Relaxed structures: CdSb2Se4

In CdSb2Se4, one Sb atom in 12 was replaced by Hf, Hg or Bi. All runs used one cell of 42 atoms, in which the atoms and the lattice relaxed.

CdSb2Se4 (C2/m), relaxed in r2SCAN+D3(BJ) (our DFT code) (doubtful):
{"group": "C2/m", "cell": {"a": 13.496, "b": 4.023, "c": 7.457, "beta": 100.41}, "sites": [["Cd", "2a", 0, 0, 0], ["Sb", "4i", 0.2336, 0.5, 0.2431], ["Se", "4i", 0.1202, 0, 0.3518], ["Se", "4i", 0.1264, 0.5, 0.9082]]}

CdSb2Se4 (C2/m), relaxed in rVV10 (our DFT code):
{"group": "C2/m", "cell": {"a": 13.695, "b": 4.12, "c": 7.324, "beta": 98.97}, "sites": [["Cd", "2a", 0, 0, 0], ["Sb", "4i", 0.2326, 0.5, 0.2469], ["Se", "4i", 0.1184, 0, 0.366], ["Se", "4i", 0.1245, 0.5, 0.8974]]}

CdSb2Se4 (C2/m), relaxed in BEEF-vdW (VASP):
{"group": "C2/m", "cell": {"a": 13.956, "b": 4.097, "c": 7.698, "beta": 100.63}, "sites": [["Cd", "2a", 0, 0, 0], ["Sb", "4i", 0.2319, 0.5, 0.2395], ["Se", "4i", 0.1225, 0, 0.3479], ["Se", "4i", 0.1269, 0.5, 0.9117]]}

CdSb2Se4 (C2/m), relaxed in r2SCAN+D3(BJ)-ATM (our DFT code):
{"group": "C2/m", "cell": {"a": 13.519, "b": 4.024, "c": 7.593, "beta": 101.24}, "sites": [["Cd", "2a", 0, 0, 0], ["Sb", "4i", 0.2353, 0.5, 0.2418], ["Se", "4i", 0.1225, 0, 0.3467], ["Se", "4i", 0.1266, 0.5, 0.9122]]}

CdSb2Se4 (C2/m), relaxed in HSE06+D3(BJ) (our DFT code):
{"group": "C2/m", "cell": {"a": 13.297, "b": 3.98, "c": 7.088, "beta": 98.35}, "sites": [["Cd", "2a", 0, 0, 0], ["Sb", "4i", 0.2296, 0.5, 0.2466], ["Se", "4i", 0.1147, 0, 0.3668], ["Se", "4i", 0.1267, 0.5, 0.8975]]}

CdSb2Se4 (C2/m), relaxed in rev-vdW-DF2 (CP2K):
{"group": "C2/m", "cell": {"a": 13.634, "b": 4.1, "c": 7.315, "beta": 99.36}, "sites": [["Cd", "2a", 0, 0, 0], ["Sb", "4i", 0.2338, 0.5, 0.2464], ["Se", "4i", 0.1183, 0, 0.3645], ["Se", "4i", 0.124, 0.5, 0.8963]]}

Hf substituting for Sb in CdSb2Se4 (C2/m), 1 in 12, relaxed in r2SCAN+D3(BJ) (our DFT code):
42
Lattice="-5.2054 6.1043 -7.3145 5.2054 6.1043 7.3145 8.1695 -6.1043 -6.7821" pbc="T T T"
Cd 2.959 0 -14.062
Se 4.176 0 -11.147
Hf 5.311 0 -8.624
Sb 5.456 4.08 -8.62
Se 3.459 1.891 -7.84
Cd 1.48 4.084 -7.112
Cd 8.149 -2.027 -6.754
Cd 8.149 2.027 -6.754
Se -0.31 2.069 -6.45
Se -0.348 6.104 -6.403
Se 6.401 -4.069 -6.08
Se 6.279 0 -6.147
Se 6.401 4.069 -6.08
Sb -2.413 4.042 -5.386
Sb 4.274 -2.004 -5.225
Sb 4.274 2.004 -5.225
Sb 4.202 6.104 -5.236
Se 2.551 4.039 -4.555
Se 2.551 8.17 -4.555
Se 2.561 0 -4.507
Se 9.275 -2.012 -4.111
Se 9.275 2.012 -4.111
Se -1.173 4.182 -2.588
Se -1.173 8.027 -2.588
Se 5.565 -2.05 -2.372
Se 5.565 2.05 -2.372
Se 5.556 6.104 -2.354
Sb 3.877 0 -1.556
Sb 3.904 4.059 -1.608
Sb 3.904 8.149 -1.608
Sb 10.662 2.025 -1.305
Se 1.792 2.006 -0.569
Se 1.743 6.104 -0.618
Se 1.792 10.203 -0.569
Se 8.506 0 -0.467
Se 8.664 4.214 -0.526
Cd 6.686 2.02 0.202
Cd 6.651 6.104 0.254
Se 4.895 4.035 0.865
Sb 2.793 2.062 1.929
Sb 2.731 6.104 1.879
Se 4.162 6.104 4.703

Hf substituting for Sb in CdSb2Se4 (C2/m), 1 in 12, relaxed in rVV10 (our DFT code):
42
Lattice="-5.3593 6.2275 -7.4131 5.3593 6.2275 7.4131 8.207 -6.2275 -6.7283" pbc="T T T"
Se 4.034 0 -11.127
Hf 5.309 0 -8.639
Sb 5.432 4.153 -8.636
Se 3.417 1.925 -7.854
Cd 1.422 4.167 -7.098
Cd 8.198 -2.072 -6.717
Cd 8.198 2.072 -6.717
Se -0.385 2.116 -6.425
Se -0.431 6.228 -6.381
Se 6.29 0 -6.121
Se 6.429 -4.148 -6.024
Se 6.429 4.148 -6.024
Sb -2.55 4.14 -5.446
Sb 4.262 -2.052 -5.173
Sb 4.262 2.052 -5.173
Sb 4.204 6.228 -5.176
Se 2.507 4.132 -4.458
Se 2.507 8.323 -4.458
Se 2.514 0 -4.409
Se 9.3 -2.05 -3.979
Se 9.3 2.05 -3.979
Se -1.196 4.29 -2.695
Se -1.196 8.165 -2.695
Se 5.687 -2.097 -2.364
Se 5.687 2.097 -2.364
Se 5.671 6.228 -2.348
Sb 3.979 4.141 -1.578
Sb 3.979 8.314 -1.578
Sb 3.958 0 -1.537
Sb 10.792 2.075 -1.223
Se 1.755 6.228 -0.668
Se 1.813 2.048 -0.634
Se 1.813 10.407 -0.634
Se 8.622 0 -0.388
Se 8.776 4.302 -0.441
Cd 6.782 2.06 0.315
Cd 6.74 6.228 0.373
Se 4.974 4.112 0.988
Sb 2.761 6.228 1.927
Sb 2.81 2.088 1.968
Se 4.285 6.228 4.678
Cd 5.348 6.228 7.374

Hf substituting for Sb in CdSb2Se4 (C2/m), 1 in 12, relaxed in BEEF-vdW (VASP):
42
Lattice="-5.4356 6.2033 -7.5485 5.4356 6.2033 7.5485 8.4825 -6.2033 -6.9648" pbc="T T T"
Se 4.352 0 -11.396
Sb 5.665 4.13 -8.854
Hf 5.564 0 -8.83
Se 3.648 1.89 -8.058
Cd 1.468 4.186 -7.276
Cd 8.472 -2.075 -6.945
Cd 8.472 2.075 -6.945
Se -0.343 2.094 -6.661
Se -0.43 6.203 -6.604
Se 6.652 -4.137 -6.309
Se 6.514 0 -6.341
Se 6.652 4.137 -6.309
Sb -2.591 4.12 -5.529
Sb 4.439 -2.026 -5.446
Sb 4.439 2.026 -5.446
Sb 4.32 6.203 -5.425
Se 2.712 0 -4.691
Se 2.683 4.093 -4.733
Se 9.644 -2.049 -4.207
Se 9.644 2.049 -4.207
Se -1.261 4.249 -2.658
Se -1.261 8.158 -2.658
Se 5.768 -2.076 -2.379
Se 5.768 2.076 -2.379
Se 5.763 6.203 -2.382
Sb 4.059 0 -1.562
Sb 4.119 4.121 -1.609
Sb 4.119 8.285 -1.609
Sb 11.101 2.073 -1.305
Se 1.778 6.203 -0.598
Se 1.875 2.03 -0.518
Se 9.083 4.313 -0.51
Se 1.875 10.376 -0.518
Se 8.847 0 -0.424
Cd 6.904 2.017 0.273
Cd 6.911 6.203 0.291
Se 5.092 4.109 0.887
Sb 2.781 6.203 1.92
Sb 2.844 2.083 2.02
Se 8.119 2.111 2.816
Se 4.289 6.203 4.815
Cd 5.416 6.203 7.428

Hf substituting for Sb in CdSb2Se4 (C2/m), 1 in 12, relaxed in r2SCAN+D3(BJ)-ATM (our DFT code):
42
Lattice="-5.2005 6.1095 -7.3454 5.2005 6.1095 7.3454 8.2173 -6.1095 -6.8503" pbc="T T T"
Cd 3.01 0 -14.152
Se 4.25 0 -11.23
Hf 5.358 0 -8.685
Sb 5.502 4.083 -8.682
Se 3.499 1.888 -7.901
Cd 1.502 4.091 -7.176
Cd 8.196 -2.029 -6.809
Cd 8.196 2.029 -6.809
Se -0.289 2.07 -6.516
Se -0.33 6.109 -6.466
Se 6.323 0 -6.206
Se 6.442 -4.073 -6.144
Se 6.442 4.073 -6.144
Sb -2.392 4.045 -5.405
Sb 4.306 -2.004 -5.286
Sb 4.306 2.004 -5.286
Sb 4.228 6.109 -5.296
Se 2.592 0 -4.573
Se 2.581 4.039 -4.624
Se 2.581 8.18 -4.624
Se 9.342 -2.015 -4.172
Se 9.342 2.015 -4.172
Se -1.175 4.182 -2.574
Se -1.175 8.037 -2.574
Se 5.563 -2.05 -2.398
Se 5.563 2.05 -2.398
Se 5.555 6.109 -2.38
Sb 3.877 0 -1.576
Sb 3.908 4.063 -1.631
Sb 3.908 8.156 -1.631
Sb 10.702 2.027 -1.336
Se 8.7 4.222 -0.555
Se 1.748 6.109 -0.601
Se 8.533 0 -0.493
Se 1.798 2.006 -0.545
Se 1.798 10.213 -0.545
Cd 6.703 2.019 0.17
Cd 6.673 6.109 0.221
Se 4.911 4.04 0.829
Sb 2.809 2.064 1.941
Sb 2.747 6.109 1.885
Se 4.155 6.109 4.744

Hf substituting for Sb in CdSb2Se4 (C2/m), 1 in 12, relaxed in HSE06+D3(BJ) (our DFT code):
42
Lattice="-5.2088 6.0207 -7.1753 5.2088 6.0207 7.1753 7.9424 -6.0207 -6.4876" pbc="T T T"
Cd 2.739 0 -13.642
Se 3.882 0 -10.759
Hf 5.138 0 -8.34
Sb 5.27 4.03 -8.325
Se 3.297 1.888 -7.585
Cd 1.379 4.019 -6.875
Cd 7.916 -1.996 -6.482
Cd 7.916 1.996 -6.482
Se -0.409 2.04 -6.202
Se -0.435 6.021 -6.17
Se 6.071 0 -5.855
Se 6.192 -4.018 -5.79
Se 6.192 4.018 -5.79
Sb -2.472 3.982 -5.287
Sb 4.097 -1.986 -4.984
Sb 4.097 1.986 -4.984
Sb 4.05 6.021 -5
Se 2.393 0 -4.254
Se 2.384 3.996 -4.294
Se 2.384 8.046 -4.294
Se 8.986 -1.98 -3.834
Se 8.986 1.98 -3.834
Se -1.13 4.122 -2.62
Se -1.13 7.92 -2.62
Se 5.528 -2.029 -2.284
Se 5.528 2.029 -2.284
Se 5.518 6.021 -2.269
Sb 3.844 0 -1.477
Sb 3.856 4.008 -1.517
Sb 3.856 8.034 -1.517
Sb 10.479 1.991 -1.15
Se 1.728 6.021 -0.652
Se 1.77 1.988 -0.619
Se 1.77 10.053 -0.619
Se 8.378 0 -0.372
Se 8.506 4.133 -0.41
Cd 6.588 2.002 0.3
Cd 6.544 6.021 0.352
Se 4.8 3.98 0.973
Sb 2.737 2.039 1.888
Sb 2.675 6.021 1.854
Se 4.2 6.021 4.549

Hf substituting for Sb in CdSb2Se4 (C2/m), 1 in 12, relaxed in rev-vdW-DF2 (CP2K):
42
Lattice="-5.3232 6.1986 -7.361 5.3232 6.1986 7.361 8.1815 -6.1986 -6.7022" pbc="T T T"
Se 4.026 0 -11.049
Hf 5.296 0 -8.584
Sb 5.419 4.128 -8.593
Se 3.419 1.913 -7.835
Cd 1.424 4.151 -7.063
Cd 8.175 -2.061 -6.691
Cd 8.175 2.061 -6.691
Se -0.371 2.105 -6.37
Se -0.416 6.199 -6.331
Se 6.272 0 -6.094
Se 6.416 -4.128 -5.982
Se 6.416 4.128 -5.982
Sb -2.526 4.125 -5.404
Sb 4.258 -2.044 -5.16
Sb 4.258 2.044 -5.16
Sb 4.205 6.199 -5.161
Se 2.504 0 -4.4
Se 2.496 4.112 -4.443
Se 2.496 8.285 -4.443
Se 9.26 -2.041 -3.969
Se 9.26 2.041 -3.969
Se -1.188 4.296 -2.67
Se -1.188 8.101 -2.67
Se 5.672 -2.084 -2.356
Se 5.672 2.084 -2.356
Se 5.656 6.199 -2.341
Sb 3.953 4.121 -1.571
Sb 3.953 8.277 -1.571
Sb 3.936 0 -1.536
Sb 10.742 2.071 -1.232
Se 1.748 6.199 -0.68
Se 1.799 2.04 -0.642
Se 1.799 10.357 -0.642
Se 8.742 4.286 -0.474
Se 8.586 0 -0.418
Cd 6.747 2.048 0.298
Cd 6.713 6.199 0.345
Se 4.952 4.094 0.991
Sb 2.763 6.199 1.912
Sb 2.798 2.073 1.957
Se 4.267 6.199 4.645
Cd 5.308 6.199 7.328

Hg substituting for Sb in CdSb2Se4 (C2/m), 1 in 12, relaxed in r2SCAN+D3(BJ) (our DFT code):
42
Lattice="-5.2608 6.0265 -7.3532 5.2608 6.0265 7.3532 8.1562 -6.0265 -6.7447" pbc="T T T"
Cd 2.895 0 -13.933
Se 4.074 0 -11.234
Hg 5.742 0 -8.872
Sb 5.472 4.016 -8.593
Se 3.278 1.988 -7.77
Cd 1.483 3.974 -7.149
Cd 8.081 -1.988 -6.679
Cd 8.081 1.988 -6.679
Se -0.405 2.003 -6.452
Se -0.364 6.027 -6.456
Se 6.221 0 -6.153
Se 6.326 -4.025 -6.029
Se 6.326 4.025 -6.029
Sb -2.438 4.002 -5.405
Sb 4.182 -1.968 -5.27
Sb 4.182 1.968 -5.27
Sb 4.096 6.026 -5.2
Se 2.462 0 -4.477
Se 2.448 4.017 -4.456
Se 2.448 8.036 -4.456
Se 9.247 -2.022 -4.036
Se 9.247 2.022 -4.036
Se -0.907 3.794 -2.649
Se -0.907 8.259 -2.649
Se 5.566 -2.015 -2.369
Se 5.566 2.015 -2.369
Se 5.563 6.026 -2.368
Sb 3.878 0 -1.555
Sb 3.885 4 -1.587
Sb 3.885 8.053 -1.587
Sb 10.732 2.011 -1.24
Se 1.754 6.026 -0.562
Se 1.802 1.992 -0.515
Se 1.802 10.061 -0.515
Se 8.499 0 -0.374
Se 8.539 4.038 -0.417
Cd 6.744 2.052 0.205
Cd 6.721 6.026 0.21
Se 4.856 4.023 0.901
Sb 2.823 2.024 1.948
Sb 2.758 6.026 1.904
Se 4.239 6.026 4.791

Hg substituting for Sb in CdSb2Se4 (C2/m), 1 in 12, relaxed in rVV10 (our DFT code):
42
Lattice="-5.4244 6.1614 -7.4405 5.4244 6.1614 7.4405 8.1862 -6.1614 -6.6649" pbc="T T T"
Cd 2.766 0 -13.962
Se 3.919 0 -11.193
Hg 5.671 0 -8.796
Sb 5.444 4.106 -8.584
Se 3.223 2.038 -7.763
Cd 1.396 0 -7.129
Cd 1.413 4.063 -7.135
Cd 8.121 -2.035 -6.633
Cd 8.121 2.035 -6.633
Se -0.486 2.04 -6.423
Se -0.438 6.161 -6.424
Se 6.337 -4.117 -5.952
Se 6.254 0 -6.04
Se 6.337 4.117 -5.952
Sb -2.576 4.099 -5.444
Sb 4.16 -2.023 -5.191
Sb 4.16 2.023 -5.191
Sb 4.085 6.161 -5.137
Se 2.415 0 -4.362
Se 2.395 4.106 -4.345
Se 2.395 8.217 -4.345
Se 9.269 -2.07 -3.891
Se 9.269 2.07 -3.891
Se -0.931 3.895 -2.745
Se -0.931 8.428 -2.745
Se 5.677 -2.059 -2.368
Se 5.677 2.059 -2.368
Se 5.683 6.161 -2.368
Sb 3.959 4.095 -1.559
Sb 3.959 8.228 -1.559
Sb 3.953 0 -1.527
Sb 10.869 2.056 -1.144
Se 1.823 2.043 -0.562
Se 1.782 6.161 -0.61
Se 1.823 10.28 -0.562
Se 8.612 0 -0.29
Se 8.648 4.123 -0.322
Cd 6.838 2.098 0.305
Se 4.938 4.122 1.018
Sb 2.798 6.161 1.946
Sb 2.849 2.063 1.996
Se 4.381 6.161 4.763

Hg substituting for Sb in CdSb2Se4 (C2/m), 1 in 12, relaxed in BEEF-vdW (VASP):
42
Lattice="-5.3758 6.1361 -7.6365 5.3758 6.1361 7.6365 8.5054 -6.1361 -7.1269" pbc="T T T"
Cd 3.117 0 -14.656
Se 4.395 0 -11.831
Hg 6.049 0 -9.357
Sb 5.732 4.085 -9.04
Se 3.427 2.032 -8.06
Cd 1.596 4.058 -7.456
Cd 8.421 -2.018 -7.085
Cd 8.421 2.018 -7.085
Se -0.376 2.04 -6.774
Se -0.319 6.136 -6.762
Se 6.502 0 -6.587
Se 6.598 -4.105 -6.456
Se 6.598 4.105 -6.456
Sb -2.48 4.064 -5.656
Sb 4.383 -2.007 -5.566
Sb 4.383 2.007 -5.566
Sb 4.337 6.136 -5.493
Se 2.679 0 -4.726
Se 2.685 4.071 -4.712
Se 2.685 8.202 -4.712
Se 9.66 -2.055 -4.387
Se 9.66 2.055 -4.387
Se -0.952 3.825 -2.738
Se -0.952 8.447 -2.738
Se 5.723 -2.05 -2.442
Se 5.723 2.05 -2.442
Se 5.718 6.136 -2.437
Sb 4.037 4.077 -1.653
Sb 4.037 8.195 -1.653
Sb 4.032 0 -1.603
Sb 11.108 2.051 -1.403
Se 1.825 6.136 -0.575
Se 1.863 2.021 -0.501
Se 1.863 10.251 -0.501
Se 8.803 0 -0.379
Se 8.803 4.104 -0.423
Cd 6.972 2.078 0.181
Cd 6.945 6.136 0.198
Se 5 4.096 0.862
Sb 2.834 6.136 1.918
Sb 2.896 2.072 1.98
Se 4.255 6.136 4.986

Hg substituting for Sb in CdSb2Se4 (C2/m), 1 in 12, relaxed in r2SCAN+D3(BJ)-ATM (our DFT code):
42
Lattice="-5.239 6.0313 -7.3966 5.239 6.0313 7.3966 8.2108 -6.0313 -6.8478" pbc="T T T"
Cd 2.968 0 -14.068
Se 4.177 0 -11.363
Hg 5.814 0 -8.988
Sb 5.529 4.018 -8.694
Se 3.317 1.991 -7.848
Cd 1.522 3.98 -7.237
Cd 8.134 -1.988 -6.768
Cd 8.134 1.988 -6.768
Se -0.375 2.006 -6.539
Se -0.331 6.031 -6.539
Se 6.263 0 -6.269
Se 6.372 -4.03 -6.129
Se 6.372 4.03 -6.129
Sb 4.218 -1.969 -5.353
Sb 4.218 1.969 -5.353
Sb -2.396 4.003 -5.441
Sb 4.137 6.031 -5.279
Se 2.5 0 -4.563
Se 2.488 4.017 -4.542
Se 2.488 8.045 -4.542
Se 9.323 -2.023 -4.135
Se 9.323 2.023 -4.135
Se -0.896 3.792 -2.64
Se -0.896 8.271 -2.64
Se 5.559 -2.016 -2.401
Se 5.559 2.016 -2.401
Se 5.553 6.031 -2.397
Sb 3.875 0 -1.582
Sb 3.88 4.003 -1.618
Sb 3.88 8.06 -1.618
Sb 10.768 2.013 -1.297
Se 1.805 1.991 -0.494
Se 8.556 4.041 -0.451
Se 1.758 6.031 -0.549
Se 1.805 10.072 -0.494
Se 8.526 0 -0.407
Cd 6.761 2.052 0.16
Cd 6.736 6.031 0.169
Se 4.864 4.025 0.858
Sb 2.777 6.031 1.908
Sb 2.843 2.028 1.955
Se 4.216 6.031 4.845

Hg substituting for Sb in CdSb2Se4 (C2/m), 1 in 12, relaxed in HSE06+D3(BJ) (our DFT code):
42
Lattice="-5.3101 5.9574 -7.1494 5.3101 5.9574 7.1494 7.9547 -5.9574 -6.3589" pbc="T T T"
Cd 2.653 0 -13.346
Se 3.776 0 -10.672
Hg 5.609 0 -8.462
Sb 5.309 3.978 -8.174
Se 3.14 1.964 -7.472
Cd 1.341 0 -6.848
Cd 1.354 3.922 -6.844
Cd 7.884 -1.966 -6.299
Cd 7.884 1.966 -6.299
Se -0.509 1.975 -6.146
Se -0.468 5.957 -6.134
Se 6.026 0 -5.761
Se 6.142 -3.981 -5.62
Se 6.142 3.981 -5.62
Sb -2.55 3.957 -5.229
Sb 4.004 -1.948 -4.984
Sb 4.004 1.948 -4.984
Sb 3.93 5.957 -4.931
Se 2.299 0 -4.179
Se 2.287 3.984 -4.163
Se 2.287 7.931 -4.163
Se 8.99 -1.991 -3.675
Se 8.99 1.991 -3.675
Se -0.882 3.746 -2.639
Se -0.882 8.168 -2.639
Se 5.54 -1.991 -2.266
Se 5.54 1.991 -2.266
Se 5.54 5.957 -2.275
Sb 3.868 3.959 -1.478
Sb 3.868 7.956 -1.478
Sb 3.865 0 -1.439
Sb 10.619 1.979 -1.025
Se 1.785 1.977 -0.558
Se 1.748 5.957 -0.598
Se 1.785 9.937 -0.558
Se 8.398 0 -0.289
Se 8.45 3.994 -0.323
Cd 6.664 2.035 0.306
Se 4.801 3.982 1.003
Sb 2.761 2.001 1.921
Sb 2.7 5.957 1.883
Se 4.323 5.957 4.596

Hg substituting for Sb in CdSb2Se4 (C2/m), 1 in 12, relaxed in rev-vdW-DF2 (CP2K):
42
Lattice="-5.3718 6.1372 -7.3697 5.3718 6.1372 7.3697 8.1922 -6.1372 -6.6624" pbc="T T T"
Cd 2.826 0 -13.883
Se 3.975 0 -11.146
Hg 5.697 0 -8.756
Sb 5.447 4.089 -8.548
Se 3.243 2.026 -7.757
Cd 1.425 0 -7.092
Cd 1.449 4.043 -7.108
Cd 8.128 -2.029 -6.617
Cd 8.128 2.029 -6.617
Se -0.443 2.032 -6.365
Se -0.394 6.137 -6.367
Se 6.265 0 -6.025
Se 6.349 -4.104 -5.921
Se 6.349 4.104 -5.921
Sb -2.518 4.087 -5.402
Sb 4.181 -2.018 -5.181
Sb 4.181 2.018 -5.181
Sb 4.117 6.137 -5.135
Se 2.427 0 -4.36
Se 2.408 4.092 -4.347
Se 2.408 8.182 -4.347
Se 9.269 -2.061 -3.92
Se 9.269 2.061 -3.92
Se -0.923 3.887 -2.705
Se -0.923 8.387 -2.705
Se 5.659 -2.048 -2.375
Se 5.659 2.048 -2.375
Se 5.662 6.137 -2.375
Sb 3.929 4.08 -1.564
Sb 3.929 8.194 -1.564
Sb 3.927 0 -1.533
Sb 10.819 2.049 -1.179
Se 1.81 2.034 -0.584
Se 1.775 6.137 -0.635
Se 1.81 10.241 -0.584
Se 8.581 0 -0.358
Se 8.615 4.112 -0.387
Cd 6.821 2.094 0.261
Se 4.929 4.105 1.004
Sb 2.806 6.137 1.918
Sb 2.854 2.051 1.967
Se 4.338 6.137 4.732

Bi substituting for Sb in CdSb2Se4 (C2/m), 1 in 12, relaxed in r2SCAN+D3(BJ) (our DFT code) (doubtful):
42
Lattice="-5.1725 6.0494 -7.4782 5.1725 6.0494 7.4782 8.314 -6.0494 -7.0727" pbc="T T T"
Cd 3.143 0 -14.532
Se 4.239 0 -11.892
Bi 5.494 0 -8.96
Sb 5.578 4.047 -8.95
Se 3.417 2.001 -7.914
Cd 1.564 4.043 -7.288
Cd 8.292 -2.01 -7.065
Cd 8.292 2.01 -7.065
Se -0.279 2.025 -6.666
Se -0.289 6.049 -6.652
Se 6.467 -4.046 -6.442
Se 6.492 0 -6.367
Se 6.467 4.046 -6.442
Sb -2.378 4.019 -5.602
Sb 4.354 -2.01 -5.417
Sb 4.354 2.01 -5.417
Sb 4.326 6.049 -5.428
Se 2.654 0 -4.67
Se 2.637 4.018 -4.684
Se 2.637 8.081 -4.684
Se 9.4 -2.014 -4.455
Se 9.4 2.014 -4.455
Se -1.027 3.943 -2.628
Se -1.027 8.155 -2.628
Se 5.649 -2.018 -2.414
Se 5.649 2.018 -2.414
Se 5.65 6.049 -2.406
Sb 3.945 0 -1.653
Sb 3.955 4.032 -1.67
Sb 3.955 8.067 -1.67
Sb 10.751 2.002 -1.472
Se 1.839 2.011 -0.597
Se 1.834 6.049 -0.622
Se 1.839 10.088 -0.597
Se 8.565 0 -0.425
Se 8.59 4.049 -0.436
Cd 6.737 2.006 0.19
Cd 6.733 6.049 0.207
Se 4.894 4.024 0.812
Sb 2.794 2.03 1.877
Sb 2.767 6.049 1.858
Se 4.123 6.049 4.863

Bi substituting for Sb in CdSb2Se4 (C2/m), 1 in 12, relaxed in rVV10 (our DFT code):
42
Lattice="-5.3577 6.1894 -7.4915 5.3577 6.1894 7.4915 8.3192 -6.1894 -6.8829" pbc="T T T"
Se 4.056 0 -11.65
Bi 5.46 0 -8.82
Sb 5.516 4.136 -8.812
Se 3.335 2.049 -7.849
Cd 1.473 4.137 -7.183
Cd 8.298 -2.056 -6.89
Cd 8.298 2.056 -6.89
Se -0.373 2.07 -6.535
Se -0.388 6.189 -6.515
Se 6.469 -4.138 -6.223
Se 6.469 4.138 -6.223
Se 6.491 0 -6.139
Sb -2.526 4.115 -5.571
Sb 4.318 -2.057 -5.267
Sb 4.318 2.057 -5.267
Sb 4.295 6.189 -5.282
Se 2.579 0 -4.484
Se 2.566 4.116 -4.497
Se 2.566 8.263 -4.497
Se 9.407 -2.059 -4.186
Se 9.407 2.059 -4.186
Se -1.044 4.036 -2.721
Se -1.044 8.342 -2.721
Se 5.746 -2.067 -2.391
Se 5.746 2.067 -2.391
Se 5.746 6.189 -2.39
Sb 4 0 -1.6
Sb 4.013 4.126 -1.618
Sb 4.013 8.253 -1.618
Sb 10.874 2.053 -1.32
Se 1.84 6.189 -0.668
Se 1.849 2.058 -0.648
Se 1.849 10.321 -0.648
Se 8.666 0 -0.351
Se 8.693 4.14 -0.357
Cd 6.83 2.052 0.309
Cd 6.833 6.189 0.314
Se 4.985 4.119 0.957
Sb 2.832 2.074 1.92
Sb 2.808 6.189 1.903
Se 4.275 6.189 4.779
Cd 5.357 6.189 7.479

Bi substituting for Sb in CdSb2Se4 (C2/m), 1 in 12, relaxed in BEEF-vdW (VASP):
42
Lattice="-5.3371 6.1611 -7.6928 5.3371 6.1611 7.6928 8.6248 -6.1611 -7.3076" pbc="T T T"
Cd 3.291 0 -14.969
Se 4.478 0 -12.279
Bi 5.728 0 -9.204
Sb 5.829 4.123 -9.204
Se 3.565 2.034 -8.151
Cd 1.63 4.124 -7.526
Cd 8.601 -2.046 -7.281
Cd 8.601 2.046 -7.281
Se -0.265 2.061 -6.903
Se -0.294 6.161 -6.884
Se 6.714 -4.125 -6.669
Se 6.714 4.125 -6.669
Se 6.738 0 -6.593
Sb -2.457 4.095 -5.787
Sb 4.492 -2.046 -5.627
Sb 4.492 2.046 -5.627
Sb 4.463 6.161 -5.643
Se 2.788 0 -4.859
Se 2.77 4.09 -4.876
Se 2.77 8.233 -4.876
Se 9.793 -2.049 -4.631
Se 9.793 2.049 -4.631
Se -1.088 4.016 -2.663
Se -1.088 8.307 -2.663
Se 5.801 -2.054 -2.479
Se 5.801 2.054 -2.479
Se 5.803 6.161 -2.48
Sb 4.091 0 -1.687
Sb 4.108 4.107 -1.704
Sb 4.108 8.215 -1.704
Sb 11.166 2.038 -1.511
Se 1.905 2.048 -0.582
Se 1.901 6.161 -0.61
Se 1.905 10.274 -0.582
Se 8.902 4.127 -0.458
Se 8.854 0 -0.447
Cd 6.967 2.037 0.167
Cd 6.976 6.161 0.172
Se 5.072 4.1 0.789
Sb 2.88 2.066 1.906
Sb 2.852 6.161 1.886
Se 4.234 6.161 5.034

Bi substituting for Sb in CdSb2Se4 (C2/m), 1 in 12, relaxed in r2SCAN+D3(BJ)-ATM (our DFT code):
42
Lattice="-5.1328 6.0522 -7.5328 5.1328 6.0522 7.5328 8.3831 -6.0522 -7.2162" pbc="T T T"
Cd 3.251 0 -14.708
Se 4.375 0 -12.085
Bi 5.562 0 -9.093
Sb 5.65 4.049 -9.084
Se 3.479 2.001 -8.023
Cd 1.619 4.046 -7.407
Cd 8.361 -2.011 -7.19
Cd 8.361 2.011 -7.19
Se -0.231 2.027 -6.782
Se -0.241 6.052 -6.768
Se 6.529 -4.049 -6.577
Se 6.529 4.049 -6.577
Se 6.556 0 -6.504
Sb -2.316 4.022 -5.654
Sb 4.407 -2.011 -5.529
Sb 4.407 2.011 -5.529
Sb 4.381 6.052 -5.54
Se 2.709 0 -4.789
Se 2.692 4.019 -4.805
Se 2.692 8.086 -4.805
Se 9.496 -2.015 -4.594
Se 9.496 2.015 -4.594
Se -1.026 3.947 -2.608
Se -1.026 8.158 -2.608
Se 5.637 -2.018 -2.462
Se 5.637 2.018 -2.462
Se 5.637 6.052 -2.454
Sb 3.936 0 -1.699
Sb 3.946 4.034 -1.715
Sb 3.946 8.071 -1.715
Sb 10.783 2.003 -1.551
Se 1.844 2.012 -0.578
Se 1.842 6.052 -0.604
Se 1.844 10.093 -0.578
Se 8.587 0 -0.479
Se 8.612 4.051 -0.49
Cd 6.752 2.006 0.126
Cd 6.748 6.052 0.144
Se 4.902 4.026 0.751
Sb 2.817 2.03 1.879
Sb 2.791 6.052 1.86
Se 4.086 6.052 4.937

Bi substituting for Sb in CdSb2Se4 (C2/m), 1 in 12, relaxed in HSE06+D3(BJ) (our DFT code):
42
Lattice="-5.2368 5.9839 -7.2858 5.2368 5.9839 7.2858 8.0333 -5.9839 -6.6251" pbc="T T T"
Se 3.82 0 -11.261
Bi 5.28 0 -8.521
Sb 5.34 4.003 -8.507
Se 3.215 1.983 -7.582
Cd 1.389 3.999 -6.941
Cd 8.011 -1.988 -6.646
Cd 8.011 1.988 -6.646
Se -0.428 2.002 -6.322
Se -0.438 5.984 -6.307
Se 6.217 -4.002 -5.999
Se 6.217 4.002 -5.999
Se 6.239 0 -5.917
Sb -2.524 3.975 -5.419
Sb 4.132 -1.989 -5.085
Sb 4.132 1.989 -5.085
Sb 4.106 5.984 -5.094
Se 2.441 0 -4.322
Se 2.426 3.977 -4.335
Se 2.426 7.991 -4.335
Se 9.048 -1.991 -4.008
Se 9.048 1.991 -4.008
Se -0.984 3.893 -2.661
Se -0.984 8.075 -2.661
Se 5.613 -1.997 -2.285
Se 5.613 1.997 -2.285
Se 5.616 5.984 -2.278
Sb 3.917 0 -1.522
Sb 3.926 3.989 -1.537
Sb 3.926 7.979 -1.537
Sb 10.576 1.981 -1.221
Se 1.816 1.993 -0.627
Se 1.809 5.984 -0.646
Se 1.816 9.975 -0.627
Se 8.432 0 -0.287
Se 8.452 4.001 -0.297
Cd 0.005 0 -0.016
Cd 6.625 1.985 0.344
Cd 6.624 5.984 0.358
Se 4.808 3.982 0.964
Sb 2.713 2.009 1.867
Sb 2.688 5.984 1.851
Se 4.218 5.984 4.643
